Relaxed structures: Hf2Ta2TiSe10

One point defect at a time was put into Hf2Ta2TiSe10: Se vacancy (site 4 of 10); Se vacancy (site 9 of 10). The perfect cell has 45 atoms. Its lattice was held, and the atoms relaxed.

A neutral Se vacancy (site 4 of 10) in Hf2Ta2TiSe10 (P3m1), 45-atom cell, relaxed in PBE+D3(BJ) (VASP):
{"group": "P31m", "cell": {"a": 6.162, "c": 30.247}, "sites": [["Hf", "3c", 0, "1/3", 0.799], ["Hf", "3c", 0, 0.3607, 0.2005], ["Se", "1a", 0, 0, 0.0535], ["Se", "1a", 0, 0, 0.452], ["Se", "1a", 0, 0, 0.651], ["Se", "1a", 0, 0, 0.8537], ["Se", "2b", "1/3", "2/3", 0.0538], ["Se", "2b", "1/3", "2/3", 0.2581], ["Se", "2b", "1/3", "2/3", 0.452], ["Se", "2b", "1/3", "2/3", 0.651], ["Se", "2b", "1/3", "2/3", 0.8537], ["Se", "3c", 0, "2/3", 0.7443], ["Se", "3c", 0, 0.6667, 0.9467], ["Se", "3c", 0, 0.6667, 0.544], ["Se", "3c", 0, 0.6678, 0.3511], ["Se", "3c", 0, 0.678, 0.147], ["Ta", "3c", 0, 0.3334, 0.5975], ["Ta", "3c", 0, 0.334, 0.0001], ["Ti", "3c", 0, 0.3338, 0.4017]]}

A neutral Se vacancy (site 9 of 10) in Hf2Ta2TiSe10 (P3m1), 45-atom cell, relaxed in PBE+D3(BJ) (VASP):
{"group": "P31m", "cell": {"a": 6.162, "c": 30.247}, "sites": [["Hf", "3c", 0, 0.6662, 0.2035], ["Hf", "3c", 0, 0.6664, 0.7978], ["Se", "1a", 0, 0, 0.1492], ["Se", "1a", 0, 0, 0.3507], ["Se", "1a", 0, 0, 0.543], ["Se", "1a", 0, 0, 0.7431], ["Se", "2b", "1/3", "2/3", 0.1482], ["Se", "2b", "1/3", "2/3", 0.3507], ["Se", "2b", "1/3", "2/3", 0.543], ["Se", "2b", "1/3", "2/3", 0.7431], ["Se", "2b", "1/3", "2/3", 0.9452], ["Se", "3c", 0, 0.299, 0.0543], ["Se", "3c", 0, 0.3325, 0.8525], ["Se", "3c", 0, 0.3333, 0.65], ["Se", "3c", 0, 0.3333, 0.2579], ["Se", "3c", 0, 0.3333, 0.4515], ["Ta", "3c", 0, 0.6018, 0.0038], ["Ta", "3c", 0, 0.6666, 0.5965], ["Ti", "3c", 0, 0.6667, 0.401]]}
